Relaxed structures: SbTeSe4

The Sb and Te atoms of SbTeSe4 were arranged in different patterns on the sites that they share. All patterns used one cell of 24 atoms with 8 of these sites, and the atoms and the lattice relaxed.

SbTeSe4 (C2/m), C2/m order, relaxed in r2SCAN+D3(BJ) (VASP):
{"group": "C2/m", "cell": {"a": 12.524, "b": 3.881, "c": 6.729, "beta": 100.28}, "sites": [["Sb", "2c", 0, 0, 0.5], ["Se", "4i", 0.1354, 0.5, 0.3793], ["Se", "4i", 0.1359, 0, 0.8772], ["Te", "2b", 0, 0.5, 0]]}

SbTeSe4 (C2/m), C2/m order, relaxed in rev-vdW-DF2 (VASP):
{"group": "C2/m", "cell": {"a": 12.338, "b": 3.918, "c": 6.776, "beta": 100.55}, "sites": [["Sb", "2c", 0, 0, 0.5], ["Se", "4i", 0.1402, 0.5, 0.3806], ["Se", "4i", 0.1405, 0, 0.8799], ["Te", "2b", 0, 0.5, 0]]}
